Tetragonal In2TeS from first principles

In2TeS was derived from In2TeS (Fmmm; itself made from InTe by substitution) by rearranging the S and Te atoms into a pattern of space group Cmmm.

PBEsol: plane-wave DFT, gave the structure
PET-MAD-S 1.6: machine-learned potential, relaxed for itself

Computing times, on virtual CPUs of a shared Intel Xeon (Granite Rapids) server
Method | k-points | One run
PBEsol | 4×3×3 | 89 s on 1 CPU
PET-MAD-S 1.6 | n/a | under 1 s on 1 CPU
One run is the wall time to compute the 16-atom cell from scratch, at fixed geometry with those k-points, plus any analysis of its bands, orbitals and charges, which differs between methods.

A machine-learned potential finds that this structure, once disturbed, distorts and gains at least 8 meV per atom. Spin-orbit coupling is left out of the properties listed below, though the crystal holds Te. The formation energy's elemental references include the S8 molecule.

The crystal is tetragonal (P4/mbm). Its primitive cell in POSCAR format:
In2TeS
1.0
-6.8335 0 0
0 -5.6776 -5.6776
0 -5.6776 5.6776
S Te In
4 4 8
Direct
0.5 0.3334 0.6666
0.5 0.6666 0.3334
0.5 0.8334 0.8334
0.5 0.1666 0.1666
0 0.8078 0.1922
0 0.1922 0.8078
0 0.3078 0.3078
0 0.6922 0.6922
0.7271 0.5 0
0.2729 0 0.5
0.2729 0.5 0
0.7271 0 0.5
0.7394 0 0
0.2606 0.5 0.5
0.2606 0 0
0.7394 0.5 0.5

At 0 K, PET-MAD-S 1.6 finds it unstable, with imaginary vibration at the zone centre (down to 34i cm⁻¹).

Method | Band gap (eV) | Formation energy (eV/atom) | Volume per atom (Å³)
PBEsol | 0.12 | −0.335 | 27.54
PET-MAD-S 1.6 | n/a | −0.486 | 29.51